Relaxed structures: C

Biaxial strain was applied to pure C in the (001) plane. Positive strain is tensile. The atoms and the rest of the lattice relaxed, so that the only stress is the imposed one.

C (Fd-3m), -3% biaxial strain in the (001) plane, relaxed in PBEsol (VASP):
{"group": "I4_1/amd", "origin": 2, "cell": {"a": 2.44, "c": 3.586}, "sites": [["C", "4b", 0, 0.25, 0.375]]}

C (Fd-3m), -3% biaxial strain in the (001) plane, other dimensions held, relaxed in PBEsol (VASP):
{"group": "I4_1/amd", "origin": 2, "cell": {"a": 2.44, "c": 3.557}, "sites": [["C", "4b", 0, 0.25, 0.375]]}
